Relaxed structures: YGe2SbTe5

A uniaxial stress strained YGe2SbTe5 along [0001]. Positive strain is tensile. Indices refer to the conventional cell of the ordered crystal (P3m1). The atoms and the rest of the lattice relaxed, so that the only stress is the imposed one.

YGe2SbTe5 (P3m1), +0.8% uniaxial strain along [0001], relaxed in rev-vdW-DF2 (VASP):
{"group": "P3m1", "cell": {"a": 4.267, "c": 17.347}, "sites": [["Ge", "1b", "1/3", "2/3", 0.895], ["Ge", "1c", "2/3", "1/3", 0.0957], ["Sb", "1a", 0, 0, 0.6796], ["Te", "1a", 0, 0, 0.0034], ["Te", "1b", "1/3", "2/3", 0.2055], ["Te", "1b", "1/3", "2/3", 0.5819], ["Te", "1c", "2/3", "1/3", 0.4171], ["Te", "1c", "2/3", "1/3", 0.8037], ["Y", "1a", 0, 0, 0.3181]]}

YGe2SbTe5 (P3m1), +1.6% uniaxial strain along [0001], relaxed in rev-vdW-DF2 (VASP):
{"group": "P3m1", "cell": {"a": 4.259, "c": 17.485}, "sites": [["Ge", "1b", "1/3", "2/3", 0.8953], ["Ge", "1c", "2/3", "1/3", 0.0957], ["Sb", "1a", 0, 0, 0.6803], ["Te", "1a", 0, 0, 0.0034], ["Te", "1b", "1/3", "2/3", 0.2049], ["Te", "1b", "1/3", "2/3", 0.5829], ["Te", "1c", "2/3", "1/3", 0.4159], ["Te", "1c", "2/3", "1/3", 0.8042], ["Y", "1a", 0, 0, 0.3174]]}

YGe2SbTe5 (P3m1), +2.4% uniaxial strain along [0001], relaxed in rev-vdW-DF2 (VASP):
{"group": "P3m1", "cell": {"a": 4.252, "c": 17.623}, "sites": [["Ge", "1b", "1/3", "2/3", 0.8958], ["Ge", "1c", "2/3", "1/3", 0.0957], ["Sb", "1a", 0, 0, 0.6812], ["Te", "1a", 0, 0, 0.0033], ["Te", "1b", "1/3", "2/3", 0.2041], ["Te", "1b", "1/3", "2/3", 0.5842], ["Te", "1c", "2/3", "1/3", 0.4145], ["Te", "1c", "2/3", "1/3", 0.8046], ["Y", "1a", 0, 0, 0.3166]]}

YGe2SbTe5 (P3m1), +2.4% uniaxial strain along [0001], other dimensions held, relaxed in rev-vdW-DF2 (VASP):
{"group": "P3m1", "cell": {"a": 4.276, "c": 17.623}, "sites": [["Ge", "1b", "1/3", "2/3", 0.8961], ["Ge", "1c", "2/3", "1/3", 0.0955], ["Sb", "1a", 0, 0, 0.6821], ["Te", "1a", 0, 0, 0.0033], ["Te", "1b", "1/3", "2/3", 0.2036], ["Te", "1b", "1/3", "2/3", 0.5855], ["Te", "1c", "2/3", "1/3", 0.4131], ["Te", "1c", "2/3", "1/3", 0.8049], ["Y", "1a", 0, 0, 0.3159]]}
